Monoclinic RbAg7Co2O6 from first principles

The starting structure is that of RbNa7Co2O6 (C2/m), with Na replaced by Ag.

Method
VASP relaxed the atoms and the lattice in PBE+U, with PBE PAW potentials (O, Co, Rb_sv, Ag), a 520 eV cutoff, Gaussian smearing of 0.05 eV, U = 3.32 eV on Co d and 6×6×2 k-points along the computed cell's own vectors. r2SCAN was run once at that geometry, with no U, from the same starting spins. The spins are collinear and spin–orbit coupling is left out, so no moment has an orbital part. An atom's moment is the part within a sphere round it, so the atoms' moments needn't add up to the cell's. In a test, such moments on V to Ni lay typically 0.2 to 0.4 μB from measured ordered moments. In a test, a search of spin orders like the one below ended with antiparallel spins for three in four known antiferromagnets, and with parallel ones for seven in eight ferromagnets.

Computing times, on virtual CPUs of a shared server
Method | k-points | Work | Runs | Total CPU time
PBE+U (VASP) | 6×6×2 | 1 cell of 16 atoms, relaxed | 10 | 3.8 h
r2SCAN (VASP) | 6×6×2 | 1 cell of 16 atoms, fixed geometry | 1 | 61 min
A total includes any relaxation, mostly from another method's geometry, and further runs for band edges, spin states, other properties or references, whose cells and meshes can differ.

The atoms moved far, or the cell changed much in shape, as it relaxed. So its bonds may not be those of the starting structure. The PBE+U formation energy is against the pure elements, each relaxed by the same method but with no U on Co. It includes the fitted corrections of Wang et al. (2021) that the Materials Project uses: −0.687 eV for each O and −1.638 eV for each Co. In a test on known compounds, such values lay typically 0.05 eV per atom from measured enthalpies, and over 0.18 in one case of ten. It doesn't show whether the crystal is stable against other compounds.

Results
Property | Method and value
Net spin moment of the 16-atom cell | PBE+U gives 0.00 μB, r2SCAN gives 0.00 μB
Formation energy | PBE+U gives −0.584 eV/atom
Volume | PBE+U gives 16.19 Å³ per atom

In PBE+U the state given has antiparallel spins that cancel, and a gap at the computed k-points. Its spins started with sizes of 4 μB on Co. The crystal was first relaxed from a start with parallel spins, and one other pattern of signs was then tried at that geometry. That lay 6 meV per atom of Co below the first state, so it was relaxed in its turn and is the one given. The first had parallel spins, with a net moment of 6.01 μB for this cell. So small a difference leaves the true order open. The relaxation kept the symmetry of the atoms and their starting spins. Any distortions of under 0.02 Å were then averaged out.

Structure
The crystal is monoclinic (C2/m). Its 16-atom cell in POSCAR format:
RbAg7Co2O6
1.0
5.3253 -2.149 0.2892
5.3253 2.149 0.2892
0.3296 0 11.3335
O Co Rb Ag
6 2 1 7
Direct
0.4272 0.4272 0.7581
0.3245 0.3245 0.1163
0.6755 0.6755 0.8837
0.3131 0.3131 0.4136
0.5728 0.5728 0.2419
0.6869 0.6869 0.5864
0.3987 0.3987 0.2711
0.6013 0.6013 0.7289
0 0 0.5
0.0814 0.0814 0.169
0.2587 0.2587 0.6357
0.8206 0.8206 0.0974
0.7413 0.7413 0.3643
0.9186 0.9186 0.831
0.1794 0.1794 0.9026
0.5 0.5 0

Spin moments in μB, in the same order of atoms:
PBE+U: −0.10 0.04 −0.04 0.17 0.10 −0.17 2.55 −2.55 0.00 0.01 0.00 0.00 0.00 −0.01 0.00 0.00
r2SCAN: −0.14 0.06 −0.06 0.23 0.14 −0.23 2.49 −2.49 0.00 0.00 0.00 −0.01 0.00 0.00 0.01 0.00